Relaxed structures: Ta4AlC3

Biaxial strain was applied to Ta4AlC3 in the (0001) plane. Positive strain is tensile. The atoms and the rest of the lattice relaxed, so that the only stress is the imposed one.

Ta4AlC3 (P63/mmc), -2.4% biaxial strain in the (0001) plane, relaxed in r2SCAN:
{"group": "P6_3/mmc", "cell": {"a": 3.05, "c": 24.604}, "sites": [["Al", "2c", "1/3", "2/3", 0.25], ["C", "2a", 0, 0, 0], ["C", "4f", "1/3", "2/3", 0.6077], ["Ta", "4e", 0, 0, 0.1577], ["Ta", "4f", "1/3", "2/3", 0.0548]]}

Ta4AlC3 (P63/mmc), -2.4% biaxial strain in the (0001) plane, relaxed in PBEsol:
{"group": "P6_3/mmc", "cell": {"a": 3.036, "c": 24.508}, "sites": [["Al", "2c", "1/3", "2/3", 0.25], ["C", "2a", 0, 0, 0], ["C", "4f", "1/3", "2/3", 0.6078], ["Ta", "4e", 0, 0, 0.1574], ["Ta", "4f", "1/3", "2/3", 0.0548]]}

Ta4AlC3 (P63/mmc), -1.2% biaxial strain in the (0001) plane, relaxed in r2SCAN:
{"group": "P6_3/mmc", "cell": {"a": 3.087, "c": 24.374}, "sites": [["Al", "2c", "1/3", "2/3", 0.25], ["C", "2a", 0, 0, 0], ["C", "4f", "1/3", "2/3", 0.6078], ["Ta", "4e", 0, 0, 0.1576], ["Ta", "4f", "1/3", "2/3", 0.055]]}

Ta4AlC3 (P63/mmc), -1.2% biaxial strain in the (0001) plane, relaxed in PBEsol:
{"group": "P6_3/mmc", "cell": {"a": 3.074, "c": 24.277}, "sites": [["Al", "2c", "1/3", "2/3", 0.25], ["C", "2a", 0, 0, 0], ["C", "4f", "1/3", "2/3", 0.6079], ["Ta", "4e", 0, 0, 0.1574], ["Ta", "4f", "1/3", "2/3", 0.055]]}

Ta4AlC3 (P63/mmc), +1.2% biaxial strain in the (0001) plane, relaxed in r2SCAN:
{"group": "P6_3/mmc", "cell": {"a": 3.162, "c": 23.946}, "sites": [["Al", "2c", "1/3", "2/3", 0.25], ["C", "2a", 0, 0, 0], ["C", "4f", "1/3", "2/3", 0.6081], ["Ta", "4e", 0, 0, 0.1577], ["Ta", "4f", "1/3", "2/3", 0.0554]]}

Ta4AlC3 (P63/mmc), +1.2% biaxial strain in the (0001) plane, relaxed in PBEsol:
{"group": "P6_3/mmc", "cell": {"a": 3.148, "c": 23.844}, "sites": [["Al", "2c", "1/3", "2/3", 0.25], ["C", "2a", 0, 0, 0], ["C", "4f", "1/3", "2/3", 0.6081], ["Ta", "4e", 0, 0, 0.1574], ["Ta", "4f", "1/3", "2/3", 0.0553]]}

Ta4AlC3 (P63/mmc), +2.4% biaxial strain in the (0001) plane, relaxed in r2SCAN:
{"group": "P6_3/mmc", "cell": {"a": 3.2, "c": 23.729}, "sites": [["Al", "2c", "1/3", "2/3", 0.25], ["C", "2a", 0, 0, 0], ["C", "4f", "1/3", "2/3", 0.6083], ["Ta", "4e", 0, 0, 0.1577], ["Ta", "4f", "1/3", "2/3", 0.0556]]}

Ta4AlC3 (P63/mmc), +2.4% biaxial strain in the (0001) plane, relaxed in PBEsol:
{"group": "P6_3/mmc", "cell": {"a": 3.186, "c": 23.633}, "sites": [["Al", "2c", "1/3", "2/3", 0.25], ["C", "2a", 0, 0, 0], ["C", "4f", "1/3", "2/3", 0.6083], ["Ta", "4e", 0, 0, 0.1574], ["Ta", "4f", "1/3", "2/3", 0.0554]]}

Ta4AlC3 (P63/mmc), +2.4% biaxial strain in the (0001) plane, other dimensions held, relaxed in r2SCAN:
{"group": "P6_3/mmc", "cell": {"a": 3.2, "c": 24.148}, "sites": [["Al", "2c", "1/3", "2/3", 0.25], ["C", "2a", 0, 0, 0], ["C", "4f", "1/3", "2/3", 0.6076], ["Ta", "4e", 0, 0, 0.1566], ["Ta", "4f", "1/3", "2/3", 0.0553]]}

Ta4AlC3 (P63/mmc), +2.4% biaxial strain in the (0001) plane, other dimensions held, relaxed in PBEsol:
{"group": "P6_3/mmc", "cell": {"a": 3.186, "c": 24.05}, "sites": [["Al", "2c", "1/3", "2/3", 0.25], ["C", "2a", 0, 0, 0], ["C", "4f", "1/3", "2/3", 0.6076], ["Ta", "4e", 0, 0, 0.1563], ["Ta", "4f", "1/3", "2/3", 0.0551]]}
